Relaxed structures: V8O15

A uniaxial stress strained V8O15 along [010]. Positive strain is tensile. The atoms and the rest of the lattice relaxed, so that the only stress is the imposed one.

V8O15 (P-1), spin-polarized, relaxed in r2SCAN:
{"group": "P-1", "cell": {"a": 5.414, "b": 6.996, "c": 13.129, "alpha": 100.22, "beta": 95.94, "gamma": 109.1}, "sites": [["O", "2i", 0.0746, 0.3438, 0.4757], ["O", "2i", 0.0822, 0.9487, 0.081], ["O", "2i", 0.0866, 0.7403, 0.892], ["O", "2i", 0.1267, 0.5229, 0.6863], ["O", "2i", 0.1352, 0.1391, 0.2876], ["O", "2i", 0.188, 0.4429, 0.9773], ["O", "2i", 0.1951, 0.07, 0.5767], ["O", "2i", 0.2241, 0.6809, 0.1827], ["O", "2i", 0.2376, 0.2432, 0.7828], ["O", "2i", 0.2648, 0.864, 0.3906], ["O", "2i", 0.4025, 0.932, 0.7418], ["O", "2i", 0.4147, 0.5488, 0.3456], ["O", "2i", 0.4391, 0.1537, 0.9517], ["O", "2i", 0.4589, 0.7229, 0.5515], ["O", "2i", 0.4791, 0.3443, 0.157], ["V", "2i", 0.1415, 0.472, 0.8199], ["V", "2i", 0.156, 0.9826, 0.8178], ["V", "2i", 0.1648, 0.6029, 0.4343], ["V", "2i", 0.1702, 0.1059, 0.4327], ["V", "2i", 0.2219, 0.7241, 0.049], ["V", "2i", 0.2236, 0.2257, 0.051], ["V", "2i", 0.484, 0.1914, 0.688], ["V", "2i", 0.4939, 0.6933, 0.688]]}

V8O15 (P-1), spin-polarized, relaxed in PBEsol:
{"group": "P-1", "cell": {"a": 5.386, "b": 6.988, "c": 13.004, "alpha": 99.87, "beta": 95.62, "gamma": 109.36}, "sites": [["O", "2i", 0.0742, 0.3421, 0.4759], ["O", "2i", 0.0864, 0.7415, 0.8906], ["O", "2i", 0.0873, 0.9484, 0.081], ["O", "2i", 0.1205, 0.5208, 0.6855], ["O", "2i", 0.1353, 0.1399, 0.2871], ["O", "2i", 0.1897, 0.4453, 0.9763], ["O", "2i", 0.1953, 0.0699, 0.5773], ["O", "2i", 0.2256, 0.6791, 0.1834], ["O", "2i", 0.236, 0.243, 0.7827], ["O", "2i", 0.2658, 0.8639, 0.3906], ["O", "2i", 0.4024, 0.9314, 0.7419], ["O", "2i", 0.4166, 0.5499, 0.3458], ["O", "2i", 0.4354, 0.1543, 0.9524], ["O", "2i", 0.4598, 0.7226, 0.5517], ["O", "2i", 0.4805, 0.3461, 0.1571], ["V", "2i", 0.1504, 0.4806, 0.8208], ["V", "2i", 0.1574, 0.985, 0.8189], ["V", "2i", 0.1671, 0.6036, 0.4366], ["V", "2i", 0.1707, 0.1038, 0.4327], ["V", "2i", 0.2149, 0.7194, 0.051], ["V", "2i", 0.2195, 0.2195, 0.0474], ["V", "2i", 0.4828, 0.1905, 0.6888], ["V", "2i", 0.4953, 0.6912, 0.6914]]}

V8O15 (P-1), +0.75% uniaxial strain along [010], spin-polarized, relaxed in r2SCAN:
{"group": "P-1", "cell": {"a": 5.41, "b": 7.043, "c": 13.109, "alpha": 100.33, "beta": 95.8, "gamma": 109.25}, "sites": [["O", "2i", 0.074, 0.3442, 0.4754], ["O", "2i", 0.0824, 0.9487, 0.0809], ["O", "2i", 0.0872, 0.7405, 0.8918], ["O", "2i", 0.1264, 0.5218, 0.6864], ["O", "2i", 0.1357, 0.1392, 0.2874], ["O", "2i", 0.1879, 0.4428, 0.9775], ["O", "2i", 0.1955, 0.0703, 0.5768], ["O", "2i", 0.2243, 0.6816, 0.1829], ["O", "2i", 0.2371, 0.2426, 0.7828], ["O", "2i", 0.2641, 0.864, 0.3912], ["O", "2i", 0.4017, 0.9313, 0.7416], ["O", "2i", 0.4143, 0.549, 0.3457], ["O", "2i", 0.4389, 0.154, 0.9517], ["O", "2i", 0.4592, 0.7224, 0.5515], ["O", "2i", 0.4789, 0.3449, 0.1568], ["V", "2i", 0.1424, 0.471, 0.8202], ["V", "2i", 0.1575, 0.9832, 0.8177], ["V", "2i", 0.1655, 0.6035, 0.4341], ["V", "2i", 0.1693, 0.1063, 0.4329], ["V", "2i", 0.2207, 0.7238, 0.0487], ["V", "2i", 0.2223, 0.2249, 0.0509], ["V", "2i", 0.4854, 0.1918, 0.6881], ["V", "2i", 0.4937, 0.6924, 0.6882]]}

V8O15 (P-1), +0.75% uniaxial strain along [010], spin-polarized, relaxed in PBEsol:
{"group": "P-1", "cell": {"a": 5.38, "b": 7.036, "c": 12.985, "alpha": 100.0, "beta": 95.49, "gamma": 109.49}, "sites": [["O", "2i", 0.0738, 0.3425, 0.4754], ["O", "2i", 0.0868, 0.7412, 0.8904], ["O", "2i", 0.0877, 0.9487, 0.081], ["O", "2i", 0.1212, 0.5202, 0.6857], ["O", "2i", 0.1353, 0.1395, 0.2869], ["O", "2i", 0.1899, 0.4452, 0.9767], ["O", "2i", 0.1956, 0.0705, 0.5774], ["O", "2i", 0.225, 0.6801, 0.1833], ["O", "2i", 0.2366, 0.2424, 0.7831], ["O", "2i", 0.2652, 0.8639, 0.3911], ["O", "2i", 0.4024, 0.9314, 0.7414], ["O", "2i", 0.4164, 0.5498, 0.3454], ["O", "2i", 0.4353, 0.1544, 0.9527], ["O", "2i", 0.4602, 0.722, 0.5517], ["O", "2i", 0.48, 0.3462, 0.1571], ["V", "2i", 0.1517, 0.4791, 0.8212], ["V", "2i", 0.1583, 0.985, 0.8188], ["V", "2i", 0.1672, 0.6036, 0.4364], ["V", "2i", 0.17, 0.104, 0.4327], ["V", "2i", 0.2135, 0.7192, 0.0506], ["V", "2i", 0.218, 0.2184, 0.0474], ["V", "2i", 0.4846, 0.1912, 0.6887], ["V", "2i", 0.4952, 0.6908, 0.6914]]}

V8O15 (P-1), +1.5% uniaxial strain along [010], spin-polarized, relaxed in r2SCAN:
{"group": "P-1", "cell": {"a": 5.403, "b": 7.096, "c": 13.089, "alpha": 100.49, "beta": 95.69, "gamma": 109.39}, "sites": [["O", "2i", 0.0741, 0.3443, 0.4751], ["O", "2i", 0.0825, 0.9487, 0.0809], ["O", "2i", 0.0878, 0.7406, 0.8914], ["O", "2i", 0.1272, 0.5215, 0.6867], ["O", "2i", 0.1355, 0.1391, 0.2873], ["O", "2i", 0.1878, 0.4426, 0.9778], ["O", "2i", 0.1959, 0.0706, 0.5769], ["O", "2i", 0.2245, 0.682, 0.183], ["O", "2i", 0.2369, 0.2421, 0.783], ["O", "2i", 0.2639, 0.8637, 0.3913], ["O", "2i", 0.4017, 0.931, 0.7417], ["O", "2i", 0.4145, 0.5493, 0.3456], ["O", "2i", 0.4387, 0.1546, 0.9522], ["O", "2i", 0.4594, 0.7223, 0.5517], ["O", "2i", 0.4779, 0.3453, 0.1568], ["V", "2i", 0.1438, 0.4704, 0.8204], ["V", "2i", 0.1602, 0.9843, 0.8178], ["V", "2i", 0.1651, 0.6034, 0.4344], ["V", "2i", 0.1686, 0.106, 0.4327], ["V", "2i", 0.219, 0.7233, 0.0486], ["V", "2i", 0.2203, 0.2236, 0.0508], ["V", "2i", 0.4871, 0.1929, 0.6882], ["V", "2i", 0.4949, 0.6921, 0.6885]]}

V8O15 (P-1), +1.5% uniaxial strain along [010], spin-polarized, relaxed in PBEsol:
{"group": "P-1", "cell": {"a": 5.375, "b": 7.089, "c": 12.965, "alpha": 100.14, "beta": 95.35, "gamma": 109.64}, "sites": [["O", "2i", 0.074, 0.343, 0.475], ["O", "2i", 0.0875, 0.7412, 0.8902], ["O", "2i", 0.088, 0.9488, 0.0809], ["O", "2i", 0.1213, 0.5194, 0.686], ["O", "2i", 0.1351, 0.1393, 0.2868], ["O", "2i", 0.1901, 0.4454, 0.977], ["O", "2i", 0.1956, 0.0707, 0.5773], ["O", "2i", 0.2247, 0.681, 0.1832], ["O", "2i", 0.2367, 0.2417, 0.7833], ["O", "2i", 0.2649, 0.8639, 0.3915], ["O", "2i", 0.4025, 0.9315, 0.7411], ["O", "2i", 0.4166, 0.55, 0.3451], ["O", "2i", 0.4353, 0.1545, 0.9528], ["O", "2i", 0.4604, 0.7218, 0.5517], ["O", "2i", 0.4797, 0.3465, 0.1572], ["V", "2i", 0.1529, 0.4777, 0.8214], ["V", "2i", 0.1598, 0.9855, 0.8189], ["V", "2i", 0.1669, 0.6032, 0.4364], ["V", "2i", 0.1699, 0.1042, 0.4326], ["V", "2i", 0.2124, 0.719, 0.05], ["V", "2i", 0.2164, 0.2177, 0.0474], ["V", "2i", 0.4863, 0.192, 0.6885], ["V", "2i", 0.4955, 0.6906, 0.6916]]}

V8O15 (P-1), +2.25% uniaxial strain along [010], spin-polarized, relaxed in r2SCAN:
{"group": "P-1", "cell": {"a": 5.398, "b": 7.148, "c": 13.071, "alpha": 100.62, "beta": 95.55, "gamma": 109.52}, "sites": [["O", "2i", 0.0743, 0.3444, 0.4748], ["O", "2i", 0.0824, 0.9487, 0.0808], ["O", "2i", 0.0881, 0.7409, 0.8912], ["O", "2i", 0.1273, 0.5208, 0.6869], ["O", "2i", 0.1357, 0.1391, 0.287], ["O", "2i", 0.1877, 0.4426, 0.978], ["O", "2i", 0.196, 0.0708, 0.5768], ["O", "2i", 0.2244, 0.6828, 0.1831], ["O", "2i", 0.2374, 0.2412, 0.7831], ["O", "2i", 0.2642, 0.8637, 0.3914], ["O", "2i", 0.401, 0.9306, 0.7418], ["O", "2i", 0.415, 0.5498, 0.3455], ["O", "2i", 0.4391, 0.1552, 0.9525], ["O", "2i", 0.4593, 0.7221, 0.5519], ["O", "2i", 0.4774, 0.3459, 0.1567], ["V", "2i", 0.1453, 0.4695, 0.8207], ["V", "2i", 0.1622, 0.9849, 0.818], ["V", "2i", 0.165, 0.6039, 0.4348], ["V", "2i", 0.1685, 0.1064, 0.4326], ["V", "2i", 0.2171, 0.7224, 0.0485], ["V", "2i", 0.2191, 0.2225, 0.0509], ["V", "2i", 0.4881, 0.1941, 0.6879], ["V", "2i", 0.4954, 0.6914, 0.6889]]}

V8O15 (P-1), +2.25% uniaxial strain along [010], spin-polarized, relaxed in PBEsol:
{"group": "P-1", "cell": {"a": 5.37, "b": 7.142, "c": 12.945, "alpha": 100.26, "beta": 95.22, "gamma": 109.8}, "sites": [["O", "2i", 0.074, 0.3435, 0.4746], ["O", "2i", 0.0884, 0.7414, 0.8902], ["O", "2i", 0.0884, 0.949, 0.0809], ["O", "2i", 0.1216, 0.5187, 0.6862], ["O", "2i", 0.1351, 0.1394, 0.2867], ["O", "2i", 0.1904, 0.4454, 0.9773], ["O", "2i", 0.1957, 0.0709, 0.5773], ["O", "2i", 0.2247, 0.6817, 0.1831], ["O", "2i", 0.2369, 0.241, 0.7835], ["O", "2i", 0.2645, 0.8638, 0.3918], ["O", "2i", 0.4026, 0.9314, 0.7409], ["O", "2i", 0.4168, 0.5503, 0.3449], ["O", "2i", 0.4348, 0.1544, 0.953], ["O", "2i", 0.4605, 0.7215, 0.5516], ["O", "2i", 0.4795, 0.3468, 0.1573], ["V", "2i", 0.1539, 0.4757, 0.8218], ["V", "2i", 0.1612, 0.9857, 0.8189], ["V", "2i", 0.1665, 0.603, 0.4362], ["V", "2i", 0.1696, 0.1044, 0.4326], ["V", "2i", 0.2111, 0.7189, 0.0495], ["V", "2i", 0.2149, 0.2167, 0.0476], ["V", "2i", 0.4879, 0.1928, 0.6883], ["V", "2i", 0.4953, 0.6901, 0.6916]]}

V8O15 (P-1), +2.25% uniaxial strain along [010], other dimensions held, spin-polarized, relaxed in r2SCAN:
{"group": "P-1", "cell": {"a": 5.429, "b": 7.152, "c": 13.136, "alpha": 100.42, "beta": 95.77, "gamma": 109.5}, "sites": [["O", "2i", 0.0733, 0.3442, 0.4746], ["O", "2i", 0.0808, 0.9484, 0.0806], ["O", "2i", 0.0871, 0.741, 0.8918], ["O", "2i", 0.1282, 0.5202, 0.6867], ["O", "2i", 0.1359, 0.1385, 0.2872], ["O", "2i", 0.1863, 0.4422, 0.978], ["O", "2i", 0.1951, 0.0711, 0.5766], ["O", "2i", 0.2209, 0.6828, 0.1827], ["O", "2i", 0.2388, 0.2417, 0.7832], ["O", "2i", 0.2661, 0.8642, 0.3916], ["O", "2i", 0.3994, 0.9306, 0.7416], ["O", "2i", 0.4142, 0.5499, 0.3452], ["O", "2i", 0.4409, 0.1565, 0.9525], ["O", "2i", 0.4599, 0.7215, 0.5518], ["O", "2i", 0.4781, 0.3453, 0.1564], ["V", "2i", 0.145, 0.4668, 0.8197], ["V", "2i", 0.1607, 0.9835, 0.8177], ["V", "2i", 0.1649, 0.6031, 0.4347], ["V", "2i", 0.1691, 0.1075, 0.4328], ["V", "2i", 0.2186, 0.7231, 0.048], ["V", "2i", 0.2197, 0.2235, 0.051], ["V", "2i", 0.4885, 0.1936, 0.6871], ["V", "2i", 0.4951, 0.6919, 0.6887]]}

V8O15 (P-1), +2.25% uniaxial strain along [010], other dimensions held, spin-polarized, relaxed in PBEsol:
{"group": "P-1", "cell": {"a": 5.399, "b": 7.145, "c": 13.012, "alpha": 100.09, "beta": 95.45, "gamma": 109.76}, "sites": [["O", "2i", 0.0726, 0.3434, 0.4746], ["O", "2i", 0.0866, 0.7418, 0.8902], ["O", "2i", 0.0875, 0.9488, 0.0806], ["O", "2i", 0.1229, 0.5182, 0.6862], ["O", "2i", 0.1358, 0.1389, 0.2866], ["O", "2i", 0.1883, 0.445, 0.9771], ["O", "2i", 0.1952, 0.0713, 0.5773], ["O", "2i", 0.2237, 0.6823, 0.183], ["O", "2i", 0.2378, 0.2412, 0.7834], ["O", "2i", 0.2658, 0.8641, 0.392], ["O", "2i", 0.4005, 0.9307, 0.7409], ["O", "2i", 0.4154, 0.5501, 0.3449], ["O", "2i", 0.4356, 0.1563, 0.9534], ["O", "2i", 0.4609, 0.7209, 0.5519], ["O", "2i", 0.4802, 0.3468, 0.1566], ["V", "2i", 0.1543, 0.4759, 0.8215], ["V", "2i", 0.1603, 0.9855, 0.8184], ["V", "2i", 0.1667, 0.6036, 0.4362], ["V", "2i", 0.1693, 0.1046, 0.4326], ["V", "2i", 0.2118, 0.7189, 0.0499], ["V", "2i", 0.2156, 0.2165, 0.0476], ["V", "2i", 0.4874, 0.1927, 0.6879], ["V", "2i", 0.4951, 0.6902, 0.6913]]}
